Relaxed structures: ScAlO3

In ScAlO3, every Al atom was replaced by Ga, Y, In or Bi. Each began in the structure of ScAlO3, and the atoms and the lattice relaxed within its symmetry.

ScYO3 (R32), relaxed in PBE:
{"group": "R32", "cell": {"a": 5.598, "c": 14.694}, "sites": [["O", "9d", 0, 0.7196, 0], ["O", "9e", 0, 0.3136, 0.5], ["Sc", "6c", 0, 0, 0.1053], ["Y", "6c", 0, 0, 0.391]]}

ScBiO3 (R32), relaxed in PBE:
{"group": "R32", "cell": {"a": 5.751, "c": 15.025}, "sites": [["Bi", "6c", 0, 0, 0.3909], ["O", "9d", 0, 0.7303, 0], ["O", "9e", 0, 0.3374, 0.5], ["Sc", "6c", 0, 0, 0.1061]]}

ScGaO3 (R32), held on the lattice of ScAlO3, relaxed in PBE:
{"group": "R32", "cell": {"a": 5.105, "c": 13.702}, "sites": [["Ga", "6c", 0, 0, 0.3945], ["O", "9d", 0, 0.6849, 0], ["O", "9e", 0, 0.2898, 0.5], ["Sc", "6c", 0, 0, 0.1069]]}
